Relaxed structures: Co10NiPtAl4

A uniaxial stress strained Co10NiPtAl4 along [100]. Positive strain is tensile. Indices refer to the conventional cell of the ordered crystal (Imm2). The atoms and the rest of the lattice relaxed, so that the only stress is the imposed one.

Co10NiPtAl4 (Imm2), -1.5% uniaxial strain along [100], spin-polarized, relaxed in PBEsol (VASP):
{"group": "Imm2", "cell": {"a": 4.941, "b": 8.175, "c": 8.91}, "sites": [["Al", "2a", 0, 0, 0.3235], ["Al", "2b", 0, 0.5, 0.3269], ["Al", "4d", 0, 0.2556, 0.6737], ["Co", "4c", 0.2464, 0.5, 0.5801], ["Co", "4c", 0.2473, 0.5, 0.0709], ["Co", "4d", 0, 0.2492, 0.1663], ["Co", "8e", 0.2423, 0.2448, 0.4262], ["Ni", "2b", 0, 0.5, 0.8326], ["Pt", "2a", 0, 0, 0.83]]}

Co10NiPtAl4 (Imm2), -3% uniaxial strain along [100], spin-polarized, relaxed in PBEsol (VASP):
{"group": "Imm2", "cell": {"a": 4.865, "b": 8.201, "c": 8.973}, "sites": [["Al", "2a", 0, 0, 0.3223], ["Al", "2b", 0, 0.5, 0.3258], ["Al", "4d", 0, 0.2558, 0.6745], ["Co", "4c", 0.2464, 0.5, 0.5789], ["Co", "4c", 0.2481, 0.5, 0.0698], ["Co", "4d", 0, 0.2494, 0.1678], ["Co", "8e", 0.2429, 0.2449, 0.4273], ["Ni", "2b", 0, 0.5, 0.8318], ["Pt", "2a", 0, 0, 0.8289]]}

Co10NiPtAl4 (Imm2), -4.5% uniaxial strain along [100], spin-polarized, relaxed in PBEsol (VASP):
{"group": "Imm2", "cell": {"a": 4.79, "b": 8.23, "c": 9.037}, "sites": [["Al", "2a", 0, 0, 0.6751], ["Al", "2b", 0, 0.5, 0.6789], ["Al", "4d", 0, 0.2439, 0.3248], ["Co", "4c", 0.2466, 0, 0.4221], ["Co", "4c", 0.2489, 0, 0.9312], ["Co", "4d", 0, 0.2501, 0.8309], ["Co", "8e", 0.2434, 0.2551, 0.5718], ["Ni", "2a", 0, 0, 0.1689], ["Pt", "2b", 0, 0.5, 0.1721]]}

Co10NiPtAl4 (Imm2), -4.5% uniaxial strain along [100], other dimensions held, spin-polarized, relaxed in PBEsol (VASP):
{"group": "Imm2", "cell": {"a": 4.79, "b": 8.151, "c": 8.844}, "sites": [["Al", "2a", 0, 0, 0.6736], ["Al", "2b", 0, 0.5, 0.6775], ["Al", "4d", 0, 0.2438, 0.3261], ["Co", "4c", 0.2469, 0, 0.4207], ["Co", "4c", 0.2481, 0, 0.9302], ["Co", "4d", 0, 0.2501, 0.8312], ["Co", "8e", 0.2439, 0.2552, 0.5731], ["Ni", "2a", 0, 0, 0.1688], ["Pt", "2b", 0, 0.5, 0.1715]]}
